Relaxed structures: NaZnSeH

In NaZnSeH, every Se atom was replaced by S or Te. Each began in the structure of NaZnSeH, and the atoms and the lattice relaxed within its symmetry.

NaZnSeH (R-3m), relaxed in optB86b-vdW (VASP):
{"group": "R-3m", "cell": {"a": 3.969, "c": 32.276}, "sites": [["H", "6c", 0, 0, 0.1919], ["Na", "3a", 0, 0, 0], ["Na", "3b", 0, 0, 0.5], ["Se", "6c", 0, 0, 0.3936], ["Zn", "6c", 0, 0, 0.2422]]}

NaZnSeH (R-3m), relaxed in r2SCAN+D4 (our DFT code):
{"group": "R-3m", "cell": {"a": 3.946, "c": 32.059}, "sites": [["H", "6c", 0, 0, 0.1925], ["Na", "3a", 0, 0, 0], ["Na", "3b", 0, 0, 0.5], ["Se", "6c", 0, 0, 0.3939], ["Zn", "6c", 0, 0, 0.2425]]}

NaZnSeH (R-3m), relaxed in rev-vdW-DF2 (CP2K):
{"group": "R-3m", "cell": {"a": 4.005, "c": 32.043}, "sites": [["H", "6c", 0, 0, 0.1906], ["Na", "3a", 0, 0, 0], ["Na", "3b", 0, 0, 0.5], ["Se", "6c", 0, 0, 0.3945], ["Zn", "6c", 0, 0, 0.2408]]}

NaZnSH (R-3m), relaxed in r2SCAN (our DFT code):
{"group": "R-3m", "cell": {"a": 3.776, "c": 32.084}, "sites": [["H", "6c", 0, 0, 0.1958], ["Na", "3a", 0, 0, 0], ["Na", "3b", 0, 0, 0.5], ["S", "6c", 0, 0, 0.3922], ["Zn", "6c", 0, 0, 0.2462]]}

NaZnSH (R-3m), relaxed in PBEsol (our DFT code):
{"group": "R-3m", "cell": {"a": 3.753, "c": 32.028}, "sites": [["H", "6c", 0, 0, 0.1954], ["Na", "3a", 0, 0, 0], ["Na", "3b", 0, 0, 0.5], ["S", "6c", 0, 0, 0.3925], ["Zn", "6c", 0, 0, 0.246]]}

NaZnTeH (R-3m), relaxed in PBEsol (our DFT code):
{"group": "R-3m", "cell": {"a": 4.215, "c": 33.014}, "sites": [["H", "6c", 0, 0, 0.1883], ["Na", "3a", 0, 0, 0], ["Na", "3b", 0, 0, 0.5], ["Te", "6c", 0, 0, 0.3975], ["Zn", "6c", 0, 0, 0.2369]]}

NaZnTeH (R-3m), relaxed in optB86b-vdW (VASP):
{"group": "R-3m", "cell": {"a": 4.258, "c": 32.941}, "sites": [["H", "6c", 0, 0, 0.1877], ["Na", "3a", 0, 0, 0], ["Na", "3b", 0, 0, 0.5], ["Te", "6c", 0, 0, 0.3968], ["Zn", "6c", 0, 0, 0.2367]]}

NaZnTeH (R-3m), relaxed in r2SCAN+D4 (our DFT code):
{"group": "R-3m", "cell": {"a": 4.243, "c": 32.77}, "sites": [["H", "6c", 0, 0, 0.1883], ["Na", "3a", 0, 0, 0], ["Na", "3b", 0, 0, 0.5], ["Te", "6c", 0, 0, 0.3972], ["Zn", "6c", 0, 0, 0.237]]}

NaZnTeH (R-3m), relaxed in rev-vdW-DF2 (CP2K):
{"group": "R-3m", "cell": {"a": 4.302, "c": 32.83}, "sites": [["H", "6c", 0, 0, 0.1873], ["Na", "3a", 0, 0, 0], ["Na", "3b", 0, 0, 0.5], ["Te", "6c", 0, 0, 0.3968], ["Zn", "6c", 0, 0, 0.2363]]}

NaZnSH (R-3m), held on the lattice of NaZnSeH, relaxed in r2SCAN (our DFT code):
{"group": "R-3m", "cell": {"a": 3.957, "c": 32.307}, "sites": [["H", "6c", 0, 0, 0.1967], ["Na", "3a", 0, 0, 0], ["Na", "3b", 0, 0, 0.5], ["S", "6c", 0, 0, 0.3934], ["Zn", "6c", 0, 0, 0.247]]}

NaZnSH (R-3m), held on the lattice of NaZnSeH, relaxed in PBEsol (our DFT code):
{"group": "R-3m", "cell": {"a": 3.931, "c": 32.272}, "sites": [["H", "6c", 0, 0, 0.1963], ["Na", "3a", 0, 0, 0], ["Na", "3b", 0, 0, 0.5], ["S", "6c", 0, 0, 0.3937], ["Zn", "6c", 0, 0, 0.2468]]}

NaZnSH (R-3m), held on the lattice of NaZnSeH, relaxed in rev-vdW-DF2 (CP2K):
{"group": "R-3m", "cell": {"a": 4.005, "c": 32.043}, "sites": [["H", "6c", 0, 0, 0.195], ["Na", "3a", 0, 0, 0], ["Na", "3b", 0, 0, 0.5], ["S", "6c", 0, 0, 0.3938], ["Zn", "6c", 0, 0, 0.2458]]}
